Relaxed structures: ScCu4Al

In ScCu4Al, every Cu atom was replaced by Zn, Ag or Au. Each began in the structure of ScCu4Al, and the atoms and the lattice relaxed within its symmetry.

ScCu4Al (F-43m), relaxed in OFR2 (VASP):
{"group": "F-43m", "cell": {"a": 6.865}, "sites": [["Al", "4c", 0.25, 0.25, 0.25], ["Cu", "16e", 0.1247, 0.1247, 0.6247], ["Sc", "4a", 0, 0, 0]]}

ScCu4Al (F-43m), relaxed in WC (SIESTA):
{"group": "F-43m", "cell": {"a": 6.867}, "sites": [["Al", "4c", 0.25, 0.25, 0.25], ["Cu", "16e", 0.1247, 0.1247, 0.6247], ["Sc", "4a", 0, 0, 0]]}

ScZn4Al (F-43m), unstable to distortion according to a learned potential, relaxed in PBEsol (our DFT code):
{"group": "F-43m", "cell": {"a": 7.211}, "sites": [["Al", "4c", 0.25, 0.25, 0.25], ["Sc", "4a", 0, 0, 0], ["Zn", "16e", 0.1257, 0.1257, 0.6257]]}

ScZn4Al (F-43m), unstable to distortion according to a learned potential, relaxed in LDA (Quantum ESPRESSO):
{"group": "F-43m", "cell": {"a": 7.105}, "sites": [["Al", "4c", 0.25, 0.25, 0.25], ["Sc", "4a", 0, 0, 0], ["Zn", "16e", 0.1257, 0.1257, 0.6257]]}

ScZn4Al (F-43m), unstable to distortion according to a learned potential, relaxed in OFR2 (VASP):
{"group": "F-43m", "cell": {"a": 7.208}, "sites": [["Al", "4c", 0.25, 0.25, 0.25], ["Sc", "4a", 0, 0, 0], ["Zn", "16e", 0.1256, 0.1256, 0.6256]]}

ScZn4Al (F-43m), unstable to distortion according to a learned potential, relaxed in HSE06 (our DFT code):
{"group": "F-43m", "cell": {"a": 7.347}, "sites": [["Al", "4c", 0.25, 0.25, 0.25], ["Sc", "4a", 0, 0, 0], ["Zn", "16e", 0.1259, 0.1259, 0.6259]]}

ScAg4Al (F-43m), unstable to distortion according to a learned potential, relaxed in PBEsol (our DFT code):
{"group": "F-43m", "cell": {"a": 7.571}, "sites": [["Ag", "16e", 0.125, 0.125, 0.625], ["Al", "4c", 0.25, 0.25, 0.25], ["Sc", "4a", 0, 0, 0]]}

ScAg4Al (F-43m), unstable to distortion according to a learned potential, relaxed in LDA (Quantum ESPRESSO):
{"group": "F-43m", "cell": {"a": 7.49}, "sites": [["Ag", "16e", 0.125, 0.125, 0.625], ["Al", "4c", 0.25, 0.25, 0.25], ["Sc", "4a", 0, 0, 0]]}

ScAg4Al (F-43m), unstable to distortion according to a learned potential, relaxed in OFR2 (VASP):
{"group": "F-43m", "cell": {"a": 7.576}, "sites": [["Ag", "16e", 0.125, 0.125, 0.625], ["Al", "4c", 0.25, 0.25, 0.25], ["Sc", "4a", 0, 0, 0]]}

ScAg4Al (F-43m), unstable to distortion according to a learned potential, relaxed in HSE06 (our DFT code):
{"group": "F-43m", "cell": {"a": 7.672}, "sites": [["Ag", "16e", 0.125, 0.125, 0.625], ["Al", "4c", 0.25, 0.25, 0.25], ["Sc", "4a", 0, 0, 0]]}

ScAu4Al (F-43m), unstable to distortion according to a learned potential, relaxed in PBEsol (our DFT code):
{"group": "F-43m", "cell": {"a": 7.628}, "sites": [["Al", "4c", 0.25, 0.25, 0.25], ["Au", "16e", 0.125, 0.125, 0.625], ["Sc", "4a", 0, 0, 0]]}

ScAu4Al (F-43m), unstable to distortion according to a learned potential, relaxed in LDA (Quantum ESPRESSO):
{"group": "F-43m", "cell": {"a": 7.562}, "sites": [["Al", "4c", 0.25, 0.25, 0.25], ["Au", "16e", 0.125, 0.125, 0.625], ["Sc", "4a", 0, 0, 0]]}

ScAu4Al (F-43m), unstable to distortion according to a learned potential, relaxed in OFR2 (VASP):
{"group": "F-43m", "cell": {"a": 7.635}, "sites": [["Al", "4c", 0.25, 0.25, 0.25], ["Au", "16e", 0.125, 0.125, 0.625], ["Sc", "4a", 0, 0, 0]]}

ScAu4Al (F-43m), unstable to distortion according to a learned potential, relaxed in HSE06 (our DFT code):
{"group": "F-43m", "cell": {"a": 7.687}, "sites": [["Al", "4c", 0.25, 0.25, 0.25], ["Au", "16e", 0.125, 0.125, 0.625], ["Sc", "4a", 0, 0, 0]]}

ScAu4Al (F-43m), unstable to distortion according to a learned potential, relaxed in WC (SIESTA):
{"group": "F-43m", "cell": {"a": 7.671}, "sites": [["Al", "4c", 0.25, 0.25, 0.25], ["Au", "16e", 0.125, 0.125, 0.625], ["Sc", "4a", 0, 0, 0]]}

ScAg4Al (F-43m), held on the lattice of ScCu4Al, relaxed in r2SCAN (our DFT code):
{"group": "F-43m", "cell": {"a": 6.892}, "sites": [["Ag", "16e", 0.1249, 0.1249, 0.6249], ["Al", "4c", 0.25, 0.25, 0.25], ["Sc", "4a", 0, 0, 0]]}

ScAg4Al (F-43m), held on the lattice of ScCu4Al, relaxed in PBEsol (our DFT code):
{"group": "F-43m", "cell": {"a": 6.862}, "sites": [["Ag", "16e", 0.1249, 0.1249, 0.6249], ["Al", "4c", 0.25, 0.25, 0.25], ["Sc", "4a", 0, 0, 0]]}

ScAg4Al (F-43m), held on the lattice of ScCu4Al, relaxed in LDA (Quantum ESPRESSO):
{"group": "F-43m", "cell": {"a": 6.773}, "sites": [["Ag", "16e", 0.1249, 0.1249, 0.6249], ["Al", "4c", 0.25, 0.25, 0.25], ["Sc", "4a", 0, 0, 0]]}

ScAg4Al (F-43m), held on the lattice of ScCu4Al, relaxed in OFR2 (VASP):
{"group": "F-43m", "cell": {"a": 6.865}, "sites": [["Ag", "16e", 0.1249, 0.1249, 0.6249], ["Al", "4c", 0.25, 0.25, 0.25], ["Sc", "4a", 0, 0, 0]]}

ScAg4Al (F-43m), held on the lattice of ScCu4Al, relaxed in HSE06 (our DFT code):
{"group": "F-43m", "cell": {"a": 6.96}, "sites": [["Ag", "16e", 0.1249, 0.1249, 0.6249], ["Al", "4c", 0.25, 0.25, 0.25], ["Sc", "4a", 0, 0, 0]]}
